Computed properties of CaAlAg4 (F-43m)

CaAlAg4 was modelled from CaMgAg4 (F-43m) by replacing Mg by Al.

Method
Structure relaxed by r2SCAN in our DFT code. Relaxed separately: PBEsol (our DFT code).

Computing times, on virtual CPUs of a shared AMD EPYC server
Method | k-points | One run
r2SCAN (our DFT code) | 9×9×9 | 40 s on 1 CPU
PBEsol (our DFT code) | 9×9×9 | 28 s on 1 CPU
rSCAN (VASP) | 9×9×9 | not given
r2SCAN-L (VASP) | 9×9×9 | not given
HSE06 (our DFT code) | 7×7×7 | 34 s on 6 CPUs
One run is the wall time to compute the 6-atom cell from scratch, at fixed geometry with those k-points, plus any analysis of its bands, orbitals and charges, which differs between methods.

The plasma energy is the unscreened one, from the bands' slopes on the Fermi surface, which was sampled on a fine grid of its own, and not on the k-mesh. It is not the plasmon's energy, which is shifted by transitions between bands. Among metals that have been measured, Drude fits to optical data mostly come within 10% of such values for simple and noble metals. They are up to about 40% lower for transition metals and their compounds, and lower still for strongly correlated ones. The product ρλ of resistivity and mean free path follows from the Fermi surface alone, which was sampled on a fine grid of its own, and not on the k-mesh. It assumes one mean free path λ for all electrons, and gives neither ρ nor λ by itself. The smaller it is, the less resistivity a thin film's or wire's surfaces add. As a guide to real films it is rough: among metals that have been measured, fits to resistivity against thickness match it for some, and are larger for most, at times tenfold.

Structure
The crystal is cubic (F-43m). Its primitive cell in POSCAR format:
CaAlAg4
1.0
0 3.901 3.901
3.901 0 3.901
3.901 3.901 0
Al Ca Ag
1 1 4
Direct
0.75 0.75 0.75
0 0 0
0.3754 0.8738 0.3754
0.3754 0.3754 0.8738
0.3754 0.3754 0.3754
0.8738 0.3754 0.3754

Properties
Property | r2SCAN | PBEsol
Formation energy (eV/atom) | −0.111 | −0.141
Volume per atom (Å³) | 19.79 | 19.23
Drude plasma energy (mean over directions), in eV | 5.26 | 5.22
Resistivity times mean free path, ρλ (mean over directions), in 10⁻¹⁶ Ω m² | 12.6 | 12.1

It has no band gap in r2SCAN. It has none in HSE06 either. r2SCAN+D4 in our DFT code has no result, as its dispersion term jumps near this geometry.

Stability
At 0 K, PBEsol finds no imaginary vibration at the zone centre, though the machine-learned potential MACE-MPA-0 finds a vibration that is very soft or unstable.